Relaxed structures: In5N2As3

In In5N2As3, one N atom in 6 was replaced by C, Si or S. All runs used one cell of 30 atoms, in which the atoms and the lattice relaxed.

In5N2As3 (Cm), relaxed in r2SCAN:
{"group": "Cm", "cell": {"a": 6.799, "b": 20.429, "c": 3.974, "beta": 125.76}, "sites": [["As", "2a", 0.0003, 0, 0.0002], ["As", "4b", 0.4956, 0.1151, 0.9957], ["In", "2a", 0.2973, 0, 0.7971], ["In", "4b", 0.195, 0.2162, 0.6949], ["In", "4b", 0.296, 0.383, 0.7961], ["N", "4b", 0.4897, 0.2896, 0.9896]]}

In5N2As3 (Cm), relaxed in PBEsol:
{"group": "Cm", "cell": {"a": 6.774, "b": 20.364, "c": 3.947, "beta": 125.63}, "sites": [["As", "2a", 0.4999, 0.5, 0.9999], ["As", "4b", 0.4948, 0.1154, 0.995], ["In", "2a", 0.2996, 0, 0.7994], ["In", "4b", 0.1936, 0.2164, 0.6935], ["In", "4b", 0.2971, 0.3828, 0.7972], ["N", "4b", 0.4897, 0.2894, 0.9897]]}

In5N2As3 (started in Cm), relaxed in HSE06:
{"group": "Imm2", "cell": {"a": 3.963, "b": 20.395, "c": 5.516}, "sites": [["As", "2a", 0, 0, 0.9998], ["As", "4d", 0, 0.3849, 0.0044], ["In", "2b", 0, 0.5, 0.2029], ["In", "4d", 0, 0.1171, 0.2039], ["In", "4d", 0, 0.2838, 0.3046], ["N", "4d", 0, 0.2104, 0.0108]]}

In5N2As3 (Cm), relaxed in HISS:
{"group": "Cm", "cell": {"a": 6.744, "b": 20.235, "c": 3.935, "beta": 125.68}, "sites": [["As", "2a", 0.0009, 0, 0.0004], ["As", "4b", 0.4958, 0.115, 0.9962], ["In", "2a", 0.2969, 0, 0.7962], ["In", "4b", 0.1957, 0.216, 0.6956], ["In", "4b", 0.2956, 0.383, 0.796], ["N", "4b", 0.4889, 0.2896, 0.9889]]}

C substituting for N in In5N2As3 (Cm), 1 in 6, relaxed in r2SCAN:
30
Lattice="-3.902 -0.0014 -5.6105 -7.8044 0.0011 5.6108 -1.9507 10.2398 -2.8028" pbc="T T T"
In -5.833 7.839 -7.303
As -7.781 7.873 -5.588
As -3.896 7.905 -5.554
N -3.92 4.302 -5.52
In -3.904 2.402 -4.468
In -7.817 10.223 -4.495
In -7.83 5.792 -3.89
In -3.907 5.813 -3.896
As -5.863 2.348 -2.761
As -1.936 2.363 -2.767
C -9.758 5.929 -2.748
N -5.842 5.931 -2.74
N -1.963 5.931 -2.746
In -1.957 0.013 -1.675
In -9.761 7.844 -1.707
In -5.867 7.831 -1.661
In -5.858 4.438 -1.096
In -1.947 4.441 -1.097
In -9.752 4.463 -1.094
As -11.686 0.008 0.004
As -7.811 0.021 0.025
As -3.915 0.004 0.022
N -3.889 4.302 0.046
As -7.833 7.876 0.043
N -7.802 4.292 0.061
In -7.781 2.408 1.127
In -3.92 2.413 1.135
In -7.783 10.221 1.092
In -7.776 5.786 1.716
As -5.855 2.339 2.871

C substituting for N in In5N2As3 (Cm), 1 in 6, relaxed in PBEsol:
30
Lattice="-3.8727 -0.0017 -5.6018 -7.7442 0.0013 5.6008 -1.9359 10.2032 -2.798" pbc="T T T"
In -5.786 7.813 -7.3
As -7.718 7.833 -5.574
N -3.889 4.293 -5.512
As -3.864 7.871 -5.542
In -3.873 2.393 -4.47
In -7.756 10.182 -4.499
In -7.769 5.763 -3.875
In -3.878 5.788 -3.884
As -5.816 2.343 -2.751
As -1.924 2.361 -2.757
C -9.684 5.903 -2.743
N -5.799 5.904 -2.735
N -1.946 5.906 -2.742
In -1.945 0.013 -1.68
In -9.687 7.817 -1.717
In -5.823 7.799 -1.659
In -5.813 4.425 -1.087
In -1.932 4.432 -1.089
In -9.68 4.459 -1.083
As -11.59 0.009 -0.003
As -7.756 0.022 0.022
As -3.888 0.002 0.029
N -3.859 4.292 0.048
As -7.782 7.836 0.046
N -7.744 4.283 0.061
In -7.722 2.4 1.119
In -3.89 2.405 1.129
In -7.719 10.185 1.066
In -7.718 5.758 1.721
As -5.812 2.345 2.873

C substituting for N in In5N2As3 (Cm), 1 in 6, relaxed in HSE06:
30
Lattice="-3.8866 -0.0013 -5.6113 -7.7741 0.0011 5.612 -1.9431 10.2256 -2.8034" pbc="T T T"
In -5.81 7.825 -7.307
As -7.75 7.863 -5.587
As -3.881 7.895 -5.554
N -3.905 4.298 -5.518
In -3.888 2.402 -4.471
In -7.786 10.209 -4.499
In -7.801 5.781 -3.89
In -3.892 5.803 -3.897
As -5.839 2.344 -2.761
As -1.93 2.36 -2.766
C -9.72 5.919 -2.747
N -5.817 5.922 -2.736
N -1.957 5.922 -2.743
In -1.95 0.013 -1.679
In -9.722 7.83 -1.711
In -5.844 7.815 -1.663
In -5.835 4.432 -1.096
In -1.94 4.437 -1.098
In -9.714 4.46 -1.095
As -11.638 0.009 0.006
As -7.782 0.022 0.027
As -3.901 0.004 0.026
N -3.874 4.296 0.048
As -7.805 7.865 0.044
N -7.771 4.286 0.064
In -7.752 2.408 1.126
In -3.904 2.413 1.134
In -7.752 10.207 1.085
In -7.744 5.776 1.716
As -5.833 2.336 2.871

C substituting for N in In5N2As3 (Cm), 1 in 6, relaxed in HISS:
30
Lattice="-3.861 -0.0012 -5.5724 -7.723 0.0009 5.5731 -1.9302 10.1486 -2.7842" pbc="T T T"
In -5.772 7.768 -7.255
N -3.881 4.265 -5.481
As -7.698 7.808 -5.549
As -3.857 7.838 -5.517
In -7.733 10.134 -4.465
In -3.862 2.383 -4.443
In -7.748 5.743 -3.866
In -3.867 5.762 -3.873
As -5.795 2.325 -2.742
As -1.922 2.34 -2.748
C -9.656 5.874 -2.729
N -5.776 5.878 -2.716
N -1.947 5.879 -2.724
In -1.939 0.013 -1.668
In -9.659 7.771 -1.695
In -5.804 7.757 -1.649
In -9.649 4.421 -1.091
In -5.796 4.394 -1.091
In -1.928 4.4 -1.093
As -11.565 0.008 0.003
As -7.73 0.022 0.027
As -3.874 0.004 0.028
N -3.847 4.262 0.048
As -7.752 7.809 0.042
N -7.719 4.251 0.063
In -7.704 2.389 1.124
In -3.876 2.395 1.133
In -7.7 10.13 1.081
In -7.693 5.737 1.701
As -5.795 2.314 2.85

Si substituting for N in In5N2As3 (Cm), 1 in 6, relaxed in r2SCAN:
30
Lattice="-3.9926 -0.0011 -5.6399 -8.0152 0.002 5.6611 -1.9971 10.3014 -2.8173" pbc="T T T"
In -5.969 7.886 -7.361
As -7.932 7.95 -5.666
As -4.058 7.971 -5.555
N -4.062 4.257 -5.507
In -7.979 10.263 -4.461
In -4.037 2.364 -4.425
In -7.739 5.823 -4.04
In -4.006 5.827 -3.927
N -2.082 5.958 -2.775
Si -9.994 6.052 -2.814
As -6.018 2.334 -2.743
N -5.899 5.96 -2.737
In -2.04 0.011 -1.609
In -5.99 7.865 -1.644
In -10.065 8.218 -1.535
In -1.975 4.396 -1.157
In -5.994 4.444 -1.085
In -10.066 4.311 -0.964
As -7.999 0.152 -0.01
N -3.917 4.28 -0.006
As -8.007 7.966 0.021
As -4.022 0.008 0.066
N -8.031 4.275 0.057
In -7.988 10.281 1.142
In -4.002 2.441 1.181
In -7.96 2.452 1.206
In -8.26 5.836 1.601
As -9.993 2.329 2.841
As -5.987 2.317 2.881
As -7.986 0.001 5.634

Si substituting for N in In5N2As3 (Cm), 1 in 6, relaxed in PBEsol:
30
Lattice="-3.9713 -0.0027 -5.6217 -7.9705 0.0034 5.6415 -1.9862 10.2613 -2.8054" pbc="T T T"
In -5.939 7.853 -7.346
As -7.887 7.907 -5.638
N -4.043 4.241 -5.49
As -4.043 7.93 -5.534
In -4.017 2.35 -4.416
In -7.932 10.216 -4.448
In -7.687 5.789 -4.018
In -3.985 5.796 -3.908
N -2.074 5.928 -2.764
Si -9.939 6.033 -2.813
As -5.984 2.325 -2.725
N -5.864 5.929 -2.723
In -2.033 0.007 -1.61
In -5.956 7.828 -1.637
In -10.014 8.195 -1.532
In -5.959 4.429 -1.067
In -1.962 4.378 -1.149
In -10.015 4.311 -0.95
As -7.96 0.161 -0.016
N -3.895 4.266 -0.006
As -7.967 7.926 0.023
As -4 0.007 0.077
N -7.985 4.268 0.052
In -7.941 10.245 1.117
In -3.978 2.434 1.178
In -7.91 2.45 1.196
In -8.22 5.809 1.603
As -9.936 2.321 2.829
As -9.923 10.263 2.802
As -5.952 2.329 2.878

Si substituting for N in In5N2As3 (Cm), 1 in 6, relaxed in HSE06:
30
Lattice="-3.9788 0 -5.6368 -7.9947 0.0009 5.6631 -1.9902 10.2898 -2.8178" pbc="T T T"
In -5.948 7.875 -7.36
As -7.905 7.944 -5.663
As -4.044 7.963 -5.551
N -4.048 4.253 -5.501
In -7.954 10.252 -4.46
In -4.022 2.365 -4.424
In -7.712 5.816 -4.041
In -3.992 5.818 -3.925
N -2.075 5.95 -2.772
Si -9.959 6.05 -2.808
As -5.998 2.33 -2.74
N -5.879 5.952 -2.734
In -2.036 0.01 -1.604
In -5.971 7.852 -1.646
In -10.042 8.217 -1.536
In -1.97 4.389 -1.157
In -5.977 4.439 -1.086
In -10.04 4.308 -0.962
As -7.977 0.159 -0.008
N -3.905 4.274 -0.002
As -7.983 7.949 0.021
As -4.012 0.008 0.073
N -8.01 4.272 0.064
In -7.968 10.265 1.133
In -3.992 2.442 1.183
In -7.939 2.455 1.207
In -8.242 5.825 1.604
As -9.964 2.323 2.847
As -9.951 10.288 2.819
As -5.971 2.312 2.883

Si substituting for N in In5N2As3 (Cm), 1 in 6, relaxed in HISS:
30
Lattice="-3.9497 -0.0002 -5.6022 -7.935 0.0007 5.6275 -1.9753 10.2137 -2.8004" pbc="T T T"
In -5.904 7.816 -7.313
As -7.847 7.888 -5.63
N -4.018 4.22 -5.467
As -4.014 7.908 -5.517
In -3.991 2.346 -4.397
In -7.896 10.178 -4.434
In -7.658 5.777 -4.019
In -3.963 5.778 -3.904
N -2.06 5.907 -2.756
Si -9.886 6.007 -2.786
As -5.953 2.313 -2.727
N -5.835 5.909 -2.718
In -2.021 0.012 -1.595
In -5.927 7.794 -1.636
In -9.968 8.159 -1.527
In -1.956 4.356 -1.151
In -5.934 4.403 -1.085
In -9.962 4.269 -0.961
As -7.914 0.16 -0.006
N -3.877 4.24 -0.002
As -7.923 7.895 0.019
As -3.983 0.009 0.069
N -7.948 4.237 0.066
In -7.907 10.185 1.135
In -7.881 2.435 1.204
In -3.963 2.422 1.177
In -8.178 5.787 1.588
As -9.891 2.306 2.83
As -9.879 10.211 2.801
As -5.926 2.287 2.867

S substituting for N in In5N2As3 (Cm), 1 in 6, relaxed in r2SCAN:
30
Lattice="-4.0636 -0.0045 -5.6064 -8.1333 0.0019 5.6108 -2.0296 10.2492 -2.7966" pbc="T T T"
In -6.1 7.853 -7.279
As -8.098 7.937 -5.616
As -4.131 7.901 -5.557
N -4.089 4.248 -5.514
In -4.105 2.35 -4.399
In -4.102 10.245 -4.398
In -7.746 5.826 -4.088
In -4.055 5.785 -3.907
As -2.04 2.313 -2.807
S -10.17 5.986 -2.812
As -6.099 10.245 -2.755
As -6.106 2.347 -2.748
N -6 5.926 -2.726
N -2.107 5.932 -2.742
In -6.055 0.003 -1.614
In -6.062 7.83 -1.641
In -10.195 8.171 -1.447
In -6.073 4.417 -1.056
In -2 4.363 -1.13
In -10.22 4.177 -0.941
As -8.123 0.097 -0.061
N -3.99 4.274 0.024
As -8.09 7.95 0.006
N -8.19 4.269 0.051
In -8.127 2.409 1.202
In -4.034 2.411 1.18
In -8.497 5.841 1.518
As -6.086 2.328 2.79
As -10.169 10.241 2.779
In -6.109 0.023 3.982

S substituting for N in In5N2As3 (Cm), 1 in 6, relaxed in PBEsol:
30
Lattice="-4.0443 -0.0057 -5.5823 -8.091 0.0039 5.584 -2.0206 10.2155 -2.7818" pbc="T T T"
In -6.075 7.822 -7.254
As -8.06 7.908 -5.586
N -4.075 4.237 -5.495
As -4.121 7.866 -5.526
In -4.089 2.343 -4.386
In -4.086 10.21 -4.387
In -7.712 5.804 -4.061
In -4.037 5.758 -3.884
As -2.033 2.31 -2.797
S -10.117 5.965 -2.804
As -6.076 2.345 -2.729
N -5.968 5.897 -2.711
N -2.101 5.905 -2.729
As -6.068 10.213 -2.733
In -6.02 0.002 -1.613
In -6.029 7.799 -1.641
In -10.145 8.139 -1.439
In -1.992 4.351 -1.12
In -6.044 4.405 -1.039
In -10.166 4.173 -0.934
As -8.082 0.098 -0.062
N -8.136 4.262 0.044
N -3.975 4.266 0.021
As -8.042 7.923 0.01
In -8.085 2.404 1.191
In -4.01 2.408 1.172
In -8.45 5.822 1.518
As -6.053 2.331 2.778
As -10.122 10.21 2.767
In -6.078 0.028 3.956

S substituting for N in In5N2As3 (Cm), 1 in 6, relaxed in HSE06:
30
Lattice="-4.0552 -0.0047 -5.6078 -8.1177 0.0019 5.613 -2.0253 10.2365 -2.7971" pbc="T T T"
In -6.089 7.839 -7.282
As -8.081 7.929 -5.617
As -4.124 7.893 -5.559
N -4.077 4.242 -5.513
In -4.096 2.349 -4.401
In -4.093 10.233 -4.397
In -7.726 5.818 -4.094
In -4.046 5.778 -3.912
As -2.036 2.309 -2.807
S -10.151 5.978 -2.807
As -6.086 10.23 -2.754
As -6.094 2.341 -2.75
N -5.988 5.919 -2.728
N -2.101 5.924 -2.744
In -6.043 0.002 -1.61
In -6.05 7.815 -1.641
In -10.175 8.158 -1.448
In -6.058 4.411 -1.062
In -1.996 4.359 -1.133
In -10.2 4.173 -0.941
As -8.108 0.098 -0.058
N -3.979 4.269 0.028
As -8.074 7.941 0.008
N -8.18 4.265 0.057
In -8.112 2.41 1.203
In -4.027 2.41 1.18
In -8.483 5.834 1.518
As -6.074 2.327 2.792
As -10.149 10.227 2.781
In -6.097 0.025 3.985

S substituting for N in In5N2As3 (Cm), 1 in 6, relaxed in HISS:
30
Lattice="-4.0259 -0.005 -5.5674 -8.0593 0.0019 5.5727 -2.0104 10.1643 -2.7764" pbc="T T T"
In -6.044 7.783 -7.229
As -8.02 7.875 -5.573
N -4.047 4.212 -5.472
As -4.093 7.841 -5.519
In -4.067 2.33 -4.37
In -7.669 5.779 -4.066
In -4.019 5.741 -3.885
As -2.02 2.293 -2.788
S -10.078 5.934 -2.785
As -6.05 2.324 -2.731
N -5.946 5.878 -2.708
N -2.085 5.883 -2.727
As -6.042 10.154 -2.734
In -6.001 0.004 -1.596
In -2.054 -0.001 -1.588
In -6.005 7.758 -1.622
In -10.102 8.099 -1.437
In -1.982 4.327 -1.126
In -6.013 4.376 -1.056
In -10.127 4.141 -0.935
As -8.051 0.095 -0.055
N -3.948 4.239 0.031
As -8.018 7.886 0.009
N -8.125 4.234 0.059
In -8.053 2.391 1.194
In -3.999 2.39 1.17
In -8.42 5.795 1.506
As -6.031 2.311 2.772
As -10.075 10.154 2.758
In -6.05 0.025 3.955
